Relaxed structures: Mg5ZrTa3

The Zr and Ta atoms of Mg5ZrTa3 were arranged in different patterns on the sites that they share. All patterns used one cell of 18 atoms with 8 of these sites, and the atoms and the lattice relaxed.

Mg5ZrTa3 (C2), relaxed in r2SCAN:
{"group": "C2", "cell": {"a": 10.812, "b": 10.2, "c": 3.556, "beta": 109.19}, "sites": [["Mg", "2a", 0, 0.9993, 0], ["Mg", "4c", 0.1707, 0.1679, 0.6708], ["Mg", "4c", 0.1773, 0.8347, 0.6774], ["Ta", "2a", 0, 0.3518, 0], ["Ta", "4c", 0.1474, 0.4928, 0.6474], ["Zr", "2a", 0, 0.658, 0]]}

Mg5ZrTa3 (C2), relaxed in PBEsol:
{"group": "C2", "cell": {"a": 10.757, "b": 10.131, "c": 3.533, "beta": 109.15}, "sites": [["Mg", "2a", 0, 0.9996, 0], ["Mg", "4c", 0.1706, 0.1678, 0.6706], ["Mg", "4c", 0.1764, 0.8348, 0.6764], ["Ta", "2a", 0, 0.3517, 0], ["Ta", "4c", 0.1474, 0.4931, 0.6473], ["Zr", "2a", 0, 0.6572, 0]]}

Mg5ZrTa3 (C2/m), C2/m order with 50% unlike pairs, relaxed in PBEsol:
{"group": "C2/m", "cell": {"a": 10.748, "b": 10.115, "c": 7.071, "beta": 109.23}, "sites": [["Mg", "2b", 0, 0.5, 0], ["Mg", "2d", 0, 0.5, 0.5], ["Mg", "8j", 0.1649, 0.327, 0.3396], ["Mg", "8j", 0.1682, 0.3262, 0.8269], ["Ta", "4g", 0, 0.1494, 0], ["Ta", "4h", 0, 0.1468, 0.5], ["Ta", "4i", 0.1441, 0, 0.3214], ["Zr", "4i", 0.1603, 0, 0.8303]]}

Mg5ZrTa3 (C2/c), relaxed in PBEsol:
{"group": "C2/c", "cell": {"a": 10.718, "b": 10.137, "c": 7.076, "beta": 109.25}, "sites": [["Mg", "4e", 0, 0.4981, 0.25], ["Mg", "8f", 0.1725, 0.3358, 0.0766], ["Mg", "8f", 0.1741, 0.3313, 0.5966], ["Ta", "4e", 0, 0.144, 0.75], ["Ta", "8f", 0.1479, 0.003, 0.5741], ["Zr", "4e", 0, 0.1609, 0.25]]}

Mg5ZrTa3 (C2/m), C2/m order with 43% unlike pairs, relaxed in r2SCAN:
{"group": "C2/m", "cell": {"a": 10.782, "b": 10.192, "c": 7.145, "beta": 109.31}, "sites": [["Mg", "4i", 0.0002, 0.5, 0.7479], ["Mg", "8j", 0.1649, 0.323, 0.5876], ["Mg", "8j", 0.1677, 0.3294, 0.0783], ["Ta", "4i", 0.1531, 0, 0.0765], ["Ta", "8j", 0.0015, 0.1472, 0.2318], ["Zr", "4i", 0.1552, 0, 0.5768]]}

Mg5ZrTa3 (C2/m), C2/m order with 43% unlike pairs, relaxed in PBEsol:
{"group": "C2/m", "cell": {"a": 10.709, "b": 10.134, "c": 7.099, "beta": 109.34}, "sites": [["Mg", "4i", 0.0001, 0.5, 0.7471], ["Mg", "8j", 0.1653, 0.3235, 0.5876], ["Mg", "8j", 0.1673, 0.3298, 0.0783], ["Ta", "4i", 0.1528, 0, 0.0762], ["Ta", "8j", 0.0016, 0.1472, 0.2334], ["Zr", "4i", 0.1548, 0, 0.577]]}
